Relaxed structures: MgZnGeSiO6

In MgZnGeSiO6, every Ge atom was replaced by Sn or Hf. Each began in the structure of MgZnGeSiO6, and the atoms and the lattice relaxed within its symmetry.

MgZnGeSiO6 (R3), relaxed in PBE (VASP):
{"group": "R3", "cell": {"a": 4.912, "c": 13.896}, "sites": [["Ge", "3a", 0, 0, 0.1549], ["Mg", "3a", 0, 0, 0.3586], ["O", "9b", 0.0008, 0.6192, 0.5772], ["O", "9b", 0.0151, 0.304, 0.7613], ["Si", "3a", 0, 0, 0.8418], ["Zn", "3a", 0, 0, 0.6293]]}

MgZnSnSiO6 (R3), held on the lattice of MgZnGeSiO6, relaxed in PBE (VASP):
{"group": "R3", "cell": {"a": 4.912, "c": 13.896}, "sites": [["Mg", "3a", 0, 0, 0.3524], ["O", "9b", 0.0117, 0.6243, 0.5811], ["O", "9b", 0.0608, 0.3699, 0.4267], ["Si", "3a", 0, 0, 0.8451], ["Sn", "3a", 0, 0, 0.1464], ["Zn", "3a", 0, 0, 0.6327]]}
